Relaxed structures: B3P2As

One point defect at a time was put into B3P2As: B vacancy (next to 1 As and 3 P); P vacancy (site 1 of 2); As vacancy. The perfect cell has 24 atoms. Its lattice was held, and the atoms relaxed.

B3P2As (P3m1), relaxed in N12 (VASP):
{"group": "P3m1", "cell": {"a": 3.236, "c": 7.929}, "sites": [["As", "1b", "1/3", "2/3", 0.9179], ["B", "1a", 0, 0, 0.0098], ["B", "1b", "1/3", "2/3", 0.6574], ["B", "1c", "2/3", "1/3", 0.3332], ["P", "1a", 0, 0, 0.2528], ["P", "1c", "2/3", "1/3", 0.5788]]}

A neutral B vacancy (next to 1 As and 3 P) in B3P2As (P3m1), 24-atom cell, relaxed in PBEsol (GPAW):
{"group": "P3m1", "cell": {"a": 6.516, "c": 7.982}, "sites": [["As", "1a", 0, 0, 0.0923], ["As", "3d", 0.5007, 0.0015, 0.0805], ["B", "1b", "1/3", "2/3", 0.9923], ["B", "1c", "2/3", "1/3", 0.6663], ["B", "3d", 0.1671, 0.3342, 0.666], ["B", "3d", 0.3296, 0.1648, 0.9905], ["B", "3d", 0.501, 0.0019, 0.3394], ["P", "1b", "1/3", "2/3", 0.7506], ["P", "1c", "2/3", "1/3", 0.421], ["P", "3d", 0.1729, 0.3459, 0.4223], ["P", "3d", 0.333, 0.1665, 0.7465]]}

A neutral B vacancy (next to 1 As and 3 P) in B3P2As (P3m1), 24-atom cell, relaxed in N12 (VASP):
{"group": "P3m1", "cell": {"a": 6.473, "c": 7.929}, "sites": [["As", "1a", 0, 0, 0.0898], ["As", "3d", 0.5008, 0.0016, 0.0805], ["B", "1b", "1/3", "2/3", 0.9922], ["B", "1c", "2/3", "1/3", 0.6658], ["B", "3d", 0.1673, 0.3345, 0.6663], ["B", "3d", 0.33, 0.165, 0.9896], ["B", "3d", 0.5011, 0.0021, 0.3396], ["P", "1b", "1/3", "2/3", 0.7515], ["P", "1c", "2/3", "1/3", 0.421], ["P", "3d", 0.1752, 0.3504, 0.4236], ["P", "3d", 0.3332, 0.1666, 0.7463]]}

A neutral P vacancy (site 1 of 2) in B3P2As (P3m1), 24-atom cell, spin-polarized, relaxed in PBEsol (GPAW) (doubtful: the cell, or its vacuum, may be too small for this result):
{"group": "P3m1", "cell": {"a": 6.516, "c": 7.982}, "sites": [["As", "1a", 0, 0, 0.0705], ["As", "3d", 0.0018, 0.5009, 0.0878], ["B", "1a", 0, 0, 0.3194], ["B", "1b", "1/3", "2/3", 0.011], ["B", "1c", "2/3", "1/3", 0.6655], ["B", "3d", 0.1008, 0.2017, 0.6457], ["B", "3d", 0.3374, 0.1687, 0.9956], ["B", "3d", 0.5005, 0.001, 0.3505], ["P", "1c", "2/3", "1/3", 0.4244], ["P", "3d", 0.1612, 0.3225, 0.417], ["P", "3d", 0.3461, 0.173, 0.7574]]}

A neutral P vacancy (site 1 of 2) in B3P2As (P3m1), 24-atom cell, spin-polarized, relaxed in N12 (VASP) (doubtful: the cell, or its vacuum, may be too small for this result):
{"group": "P3m1", "cell": {"a": 6.473, "c": 7.929}, "sites": [["As", "1c", "2/3", "1/3", 0.0714], ["As", "3d", 0.1659, 0.3318, 0.0872], ["B", "1a", 0, 0, 0.0116], ["B", "1b", "1/3", "2/3", 0.6661], ["B", "1c", "2/3", "1/3", 0.3213], ["B", "3d", 0.0035, 0.5018, 0.9947], ["B", "3d", 0.1674, 0.3347, 0.3504], ["B", "3d", 0.4567, 0.2283, 0.6462], ["P", "1b", "1/3", "2/3", 0.425], ["P", "3d", 0.0116, 0.5058, 0.7568], ["P", "3d", 0.3435, 0.1718, 0.4172]]}

A neutral As vacancy in B3P2As (P3m1), 24-atom cell, spin-polarized, relaxed in PBEsol (GPAW):
{"group": "P3m1", "cell": {"a": 6.516, "c": 7.982}, "sites": [["As", "3d", 0.0045, 0.5022, 0.0853], ["B", "1a", 0, 0, 0.3588], ["B", "1b", "1/3", "2/3", 0.9897], ["B", "1c", "2/3", "1/3", 0.6628], ["B", "3d", 0.0004, 0.5002, 0.3429], ["B", "3d", 0.167, 0.3341, 0.667], ["B", "3d", 0.3559, 0.1779, 0.9861], ["P", "1b", "1/3", "2/3", 0.7472], ["P", "1c", "2/3", "1/3", 0.4175], ["P", "3d", 0.166, 0.332, 0.419], ["P", "3d", 0.3326, 0.1663, 0.7469]]}

A neutral As vacancy in B3P2As (P3m1), 24-atom cell, spin-polarized, relaxed in N12 (VASP) (doubtful: the cell, or its vacuum, may be too small for this result):
{"group": "P3m1", "cell": {"a": 6.473, "c": 7.929}, "sites": [["As", "3d", 0.0142, 0.5071, 0.094], ["B", "1a", 0, 0, 0.3693], ["B", "1b", "1/3", "2/3", 0.9879], ["B", "1c", "2/3", "1/3", 0.6459], ["B", "3d", 0.0029, 0.5015, 0.348], ["B", "3d", 0.1673, 0.3347, 0.6737], ["B", "3d", 0.4616, 0.2308, 0.967], ["P", "1b", "1/3", "2/3", 0.7501], ["P", "1c", "2/3", "1/3", 0.4105], ["P", "3d", 0.1654, 0.3308, 0.4266], ["P", "3d", 0.3429, 0.1714, 0.7421]]}
